Computed properties of PtPbPO6 (P312)

PtPbPO6 was derived from PtPbAsO6 (P312) by replacing As by P.

Structure relaxed by r2SCAN in a DFT program. Relaxed separately: the hybrid HSE06, PBEsol and the machine-learned potential MACE-MPA-0.

Computing times, on virtual CPUs of a shared AMD EPYC server
Method | k-points | One run
r2SCAN | 7×7×6 | 52 s on 1 CPU
PBEsol | 7×7×6 | 30 s on 1 CPU
r2SCAN+rVV10 | 7×7×6 | 28 s on 1 CPU
HSE06 | 7×7×6 | 64 s on 4 CPUs
MACE-MPA-0 | n/a | under 1 s on 1 CPU
One run is the wall time to compute the 9-atom cell from scratch, at fixed geometry with those k-points, plus any analysis of its bands, orbitals and charges, which differs between methods.

The formation energy's elemental references include orthorhombic P. HSE06 tends to make a metal's bands too wide and its moments too large, so a GGA is often nearer to measurement. The density of states is a broadened average over interpolated bands, and can be 20% or more from the value at the Fermi level itself.

Trigonal, P312 (No. 149), with a = 4.954 Å, c = 5.252 Å
O 6l (0.3963, 0.0395, 0.311)
P 1f (2/3, 1/3, 1/2)
Pt 1d (1/3, 2/3, 1/2)
Pb 1a (0, 0, 0)

Property | r2SCAN | HSE06 | PBEsol | MACE-MPA-0
Formation energy (eV/atom) | −1.292 | −1.135 | −1.274 | −1.378
Volume per atom (Å³) | 12.40 | 11.61 | 12.46 | 13.22
Bulk modulus (GPa) | n/a | 142 | 84 | 88
Density of states at E_F (states/eV per atom) | 0.70 | 0.30 | 0.71 | n/a
Shear modulus (GPa) | n/a | 69 | 47 | 46
Debye temperature from elasticity (K) | n/a | 420 | 351 | 350
Highest phonon at Γ (cm⁻¹) | 724 | 730 | 711 | 652

It has no band gap in r2SCAN, and the states at the Fermi level are mainly O p and Pt d. It has none in HSE06 either.

At 0 K, r2SCAN finds no imaginary vibration at the zone centre.